Relaxed structures: CaP

In CaP, one P atom in 18 (site 1 of 2) was replaced by Sn, Te or Pb. All runs used one cell of 36 atoms, in which the atoms and the lattice relaxed.

CaP (P-62m), relaxed in r2SCAN+rVV10:
{"group": "P-62m", "cell": {"a": 7.61, "c": 5.707}, "sites": [["Ca", "3f", 0, 0.6919, 0], ["Ca", "3g", 0, 0.3575, 0.5], ["P", "2e", 0, 0, 0.3039], ["P", "4h", "1/3", "2/3", 0.2012]]}

Sn substituting for P (site 1 of 2) in CaP (P-62m), 1 in 18, spin-polarized, relaxed in r2SCAN:
{"group": "R3m", "cell": {"a": 13.313, "c": 17.337}, "sites": [["Ca", "9b", 0.0876, 0.5438, 0.8355], ["Ca", "9b", 0.094, 0.547, 0.4998], ["Ca", "9b", 0.0969, 0.5484, 0.1658], ["Ca", "9b", 0.2032, 0.1016, 0.6674], ["Ca", "9b", 0.205, 0.1025, 0.3343], ["Ca", "9b", 0.2148, 0.1074, 0.9951], ["P", "3a", 0, 0, 0.2418], ["P", "3a", 0, 0, 0.437], ["P", "3a", 0, 0, 0.5665], ["P", "3a", 0, 0, 0.7686], ["P", "3a", 0, 0, 0.8981], ["P", "18c", 0.0002, 0.3355, 0.9335], ["P", "18c", 0.0025, 0.3338, 0.3993], ["Sn", "3a", 0, 0, 0.0971]]}

Sn substituting for P (site 1 of 2) in CaP (P-62m), 1 in 18, spin-polarized, relaxed in PBEsol:
{"group": "R3m", "cell": {"a": 13.199, "c": 17.046}, "sites": [["Ca", "9b", 0.0885, 0.5442, 0.8356], ["Ca", "9b", 0.0946, 0.5473, 0.5001], ["Ca", "9b", 0.0977, 0.5489, 0.1657], ["Ca", "9b", 0.2037, 0.1018, 0.6675], ["Ca", "9b", 0.206, 0.103, 0.3341], ["Ca", "9b", 0.2164, 0.1082, 0.9949], ["P", "3a", 0, 0, 0.2426], ["P", "3a", 0, 0, 0.4354], ["P", "3a", 0, 0, 0.5672], ["P", "3a", 0, 0, 0.7682], ["P", "3a", 0, 0, 0.8999], ["P", "18c", 0.0001, 0.3356, 0.9325], ["P", "18c", 0.0024, 0.3338, 0.4005], ["Sn", "3a", 0, 0, 0.0954]]}

Sn substituting for P (site 1 of 2) in CaP (P-62m), 1 in 18, spin-polarized, relaxed in r2SCAN+rVV10:
{"group": "R3m", "cell": {"a": 13.268, "c": 17.274}, "sites": [["Ca", "9b", 0.0876, 0.5438, 0.8355], ["Ca", "9b", 0.0938, 0.5469, 0.4999], ["Ca", "9b", 0.0967, 0.5484, 0.1659], ["Ca", "9b", 0.2031, 0.1016, 0.6675], ["Ca", "9b", 0.205, 0.1025, 0.3343], ["Ca", "9b", 0.2148, 0.1074, 0.995], ["P", "3a", 0, 0, 0.2418], ["P", "3a", 0, 0, 0.4368], ["P", "3a", 0, 0, 0.5666], ["P", "3a", 0, 0, 0.7686], ["P", "3a", 0, 0, 0.8984], ["P", "18c", 0.0002, 0.3355, 0.9333], ["P", "18c", 0.0024, 0.3337, 0.3996], ["Sn", "3a", 0, 0, 0.0968]]}

Te substituting for P (site 1 of 2) in CaP (P-62m), 1 in 18, relaxed in r2SCAN:
{"group": "R3m", "cell": {"a": 13.29, "c": 17.359}, "sites": [["Ca", "9b", 0.0914, 0.5457, 0.838], ["Ca", "9b", 0.0971, 0.5485, 0.4994], ["Ca", "9b", 0.0998, 0.5499, 0.1654], ["Ca", "9b", 0.2032, 0.1016, 0.6674], ["Ca", "9b", 0.2082, 0.1041, 0.3356], ["Ca", "9b", 0.2166, 0.1083, 0.9928], ["P", "3a", 0, 0, 0.2487], ["P", "3a", 0, 0, 0.4317], ["P", "3a", 0, 0, 0.5678], ["P", "3a", 0, 0, 0.7659], ["P", "3a", 0, 0, 0.9008], ["P", "18c", 0.0001, 0.3354, 0.9333], ["P", "18c", 0.0005, 0.3344, 0.3998], ["Te", "3a", 0, 0, 0.0905]]}

Te substituting for P (site 1 of 2) in CaP (P-62m), 1 in 18, relaxed in PBEsol:
{"group": "R3m", "cell": {"a": 13.18, "c": 17.058}, "sites": [["Ca", "9b", 0.0921, 0.546, 0.8379], ["Ca", "9b", 0.0979, 0.549, 0.4996], ["Ca", "9b", 0.1006, 0.5503, 0.1652], ["Ca", "9b", 0.2039, 0.102, 0.6674], ["Ca", "9b", 0.2095, 0.1048, 0.3354], ["Ca", "9b", 0.2176, 0.1088, 0.9929], ["P", "3a", 0, 0, 0.2496], ["P", "3a", 0, 0, 0.4296], ["P", "3a", 0, 0, 0.5685], ["P", "3a", 0, 0, 0.7649], ["P", "3a", 0, 0, 0.9026], ["P", "18c", 0.0004, 0.3345, 0.401], ["P", "18c", 0.0021, 0.3334, 0.2655], ["Te", "3a", 0, 0, 0.0902]]}

Te substituting for P (site 1 of 2) in CaP (P-62m), 1 in 18, relaxed in r2SCAN+rVV10:
{"group": "R3m", "cell": {"a": 13.246, "c": 17.296}, "sites": [["Ca", "9b", 0.0915, 0.5457, 0.8379], ["Ca", "9b", 0.0969, 0.5484, 0.4995], ["Ca", "9b", 0.0996, 0.5498, 0.1654], ["Ca", "9b", 0.2032, 0.1016, 0.6674], ["Ca", "9b", 0.2082, 0.1041, 0.3357], ["Ca", "9b", 0.2165, 0.1082, 0.9927], ["P", "3a", 0, 0, 0.2488], ["P", "3a", 0, 0, 0.4316], ["P", "3a", 0, 0, 0.5679], ["P", "3a", 0, 0, 0.7659], ["P", "3a", 0, 0, 0.901], ["P", "18c", 0.0001, 0.3354, 0.933], ["P", "18c", 0.0004, 0.3344, 0.4001], ["Te", "3a", 0, 0, 0.0905]]}

Pb substituting for P (site 1 of 2) in CaP (P-62m), 1 in 18, spin-polarized, relaxed in r2SCAN:
{"group": "R3m", "cell": {"a": 13.322, "c": 17.352}, "sites": [["Ca", "9b", 0.0881, 0.5441, 0.8361], ["Ca", "9b", 0.0939, 0.5469, 0.4999], ["Ca", "9b", 0.0973, 0.5486, 0.1657], ["Ca", "9b", 0.2031, 0.1015, 0.6675], ["Ca", "9b", 0.2051, 0.1025, 0.3345], ["Ca", "9b", 0.2169, 0.1084, 0.9944], ["P", "3a", 0, 0, 0.2434], ["P", "3a", 0, 0, 0.4373], ["P", "3a", 0, 0, 0.5668], ["P", "3a", 0, 0, 0.7688], ["P", "3a", 0, 0, 0.8981], ["P", "18c", 0.0002, 0.3359, 0.9335], ["P", "18c", 0.0026, 0.3338, 0.3993], ["Pb", "3a", 0, 0, 0.094]]}

Pb substituting for P (site 1 of 2) in CaP (P-62m), 1 in 18, spin-polarized, relaxed in PBEsol:
{"group": "R3m", "cell": {"a": 13.21, "c": 17.064}, "sites": [["Ca", "9b", 0.0886, 0.5443, 0.8362], ["Ca", "9b", 0.0945, 0.5473, 0.5002], ["Ca", "9b", 0.0981, 0.5491, 0.1655], ["Ca", "9b", 0.2035, 0.1017, 0.6676], ["Ca", "9b", 0.2061, 0.1031, 0.3343], ["Ca", "9b", 0.2185, 0.1092, 0.9941], ["P", "3a", 0, 0, 0.2445], ["P", "3a", 0, 0, 0.4355], ["P", "3a", 0, 0, 0.5674], ["P", "3a", 0, 0, 0.7682], ["P", "3a", 0, 0, 0.8997], ["P", "18c", 0.0001, 0.336, 0.9325], ["P", "18c", 0.0025, 0.3339, 0.4005], ["Pb", "3a", 0, 0, 0.0928]]}

Pb substituting for P (site 1 of 2) in CaP (P-62m), 1 in 18, spin-polarized, relaxed in r2SCAN+rVV10:
{"group": "R3m", "cell": {"a": 13.277, "c": 17.29}, "sites": [["Ca", "9b", 0.0881, 0.544, 0.836], ["Ca", "9b", 0.0937, 0.5468, 0.5], ["Ca", "9b", 0.0971, 0.5486, 0.1658], ["Ca", "9b", 0.203, 0.1015, 0.6676], ["Ca", "9b", 0.205, 0.1025, 0.3345], ["Ca", "9b", 0.2169, 0.1084, 0.9943], ["P", "3a", 0, 0, 0.2434], ["P", "3a", 0, 0, 0.437], ["P", "3a", 0, 0, 0.5669], ["P", "3a", 0, 0, 0.7688], ["P", "3a", 0, 0, 0.8985], ["P", "18c", 0.0002, 0.3359, 0.9333], ["P", "18c", 0.0025, 0.3338, 0.3996], ["Pb", "3a", 0, 0, 0.0938]]}
